MoTa2NbC4 (P4/mmm)

This crystal was derived from TiTa2NbC4 (P4/mmm; itself made from TaC by substitution) by replacing Ti by Mo.

We optimised the atoms and lattice with plane-wave r2SCAN in our DFT code, keeping the symmetry. We then ran the hybrid HSE06 (our DFT code) on the result. For comparison we relaxed it with PBEsol (our DFT code) and the machine-learned potential SevenNet-l3i5.

Computing times, on virtual CPUs of a shared AMD EPYC server
Method | k-points | One run
r2SCAN (our DFT code) | 13×13×5 | 38 s on 1 CPU
r2SCAN (GPAW) | 13×13×5 | not given
PBEsol (our DFT code) | 13×13×5 | 22 s on 1 CPU
r2SCAN+rVV10 (VASP) | 13×13×5 | not given
mBEEF (VASP) | 13×13×5 | not given
HSE06 (our DFT code) | 11×11×4 | 36 s on 4 CPUs
HSEsol (our DFT code) | 11×11×4 | 35 s on 4 CPUs
SevenNet-l3i5 | n/a | under 1 s on 1 CPU
One run is the wall time to compute the 8-atom cell from scratch, at fixed geometry with those k-points, plus any analysis of its bands, orbitals and charges, which differs between methods.

A machine-learned potential finds that this structure, once disturbed, distorts and gains at least 7 meV per atom. The formation energy's elemental references include diamond-cubic C. HSE06 tends to make a metal's bands too wide and its moments too large, so a GGA is often nearer to measurement. The density of states is a broadened average over interpolated bands, and can be 20% or more from the value at the Fermi level itself.

Property | r2SCAN | HSE06 | PBEsol | SevenNet-l3i5
Formation energy (eV/atom) | −0.519 | n/a | −0.481 | −0.419
Volume per atom (Å³) | 10.96 | n/a | 10.77 | 11.10
Bulk modulus (GPa) | n/a | n/a | 341 | 318
Density of states at E_F (states/eV per atom) | 0.37 | 0.30 | 0.38 | n/a
Shear modulus (GPa) | n/a | n/a | 211 | 137
Debye temperature from elasticity (K) | n/a | n/a | 640 | 522

It has no band gap in r2SCAN, and the states at the Fermi level are mainly Mo d and Ta d. It has none in HSE06 or HSEsol either.

At 0 K, PBEsol finds no imaginary vibration at the zone centre, though SevenNet-l3i5 finds it unstable, with imaginary vibration at the zone centre (down to 163i cm⁻¹).

The crystal is tetragonal (P4/mmm). Its primitive cell in extended XYZ format, in Å:
8
Lattice="3.1426 0 0 0 3.1426 0 0 0 8.8808" pbc="T T T"
C 0 0 2.23
C 1.571 1.571 4.44
C 0 0 6.651
C 1.571 1.571 0
Mo 0 0 4.44
Nb 0 0 0
Ta 1.571 1.571 2.253
Ta 1.571 1.571 6.628